Orthorhombic Cu2CdSnTe2S2 from first principles

Cu2CdSnTe2S2 was built from Cu2CdSnTe4 (I-42m) by replacing 50% of the Te by S in an ordered pattern.

The geometry is from PBEsol (420 eV cutoff) under symmetry constraints. Values from the machine-learned potential PET-OMAD-S and r2SCAN+rVV10 follow a separate relaxation.

Computing times, on virtual CPUs of a shared Intel Xeon (Granite Rapids) server
Method | k-points | One run
PBEsol | 5×5×5 | 2 min on 1 CPU
r2SCAN+rVV10 | 5×5×5 | 1.8 min on 1 CPU
PET-OMAD-S | n/a | under 1 s on 1 CPU
One run is the wall time to compute the 8-atom cell from scratch, at fixed geometry with those k-points, plus any analysis of its bands, orbitals and charges, which differs between methods.

The formation energy's elemental references include the S8 molecule.

Formation energy (eV/atom): PBEsol gives −0.262, PET-OMAD-S gives −0.263, r2SCAN+rVV10 gives −0.367
Bulk modulus (GPa): PBEsol gives 60, PET-OMAD-S gives 58
Shear modulus (GPa): PBEsol gives 21, PET-OMAD-S gives 18

At 0 K, PBEsol finds no imaginary vibration at the zone centre.

Orthorhombic, Fmm2 (No. 42), with a = 8.269 Å, b = 8.278 Å, c = 11.588 Å
Cu 8b (1/4, 1/4, 0.2301)
Cd 4a (0, 0, 0.0234)
Sn 4a (0, 0, 0.5114)
Te 8d (0.254, 0, 0.3592)
S 8c (0, 0.260, 0.1433)

Cd has 2 S at 2.56 and 2 Te at 2.78 Å; Cu has 2 S at 2.30 and 2 Te at 2.55 Å; Sn has 2 S at 2.50 and 2 Te at 2.74 Å.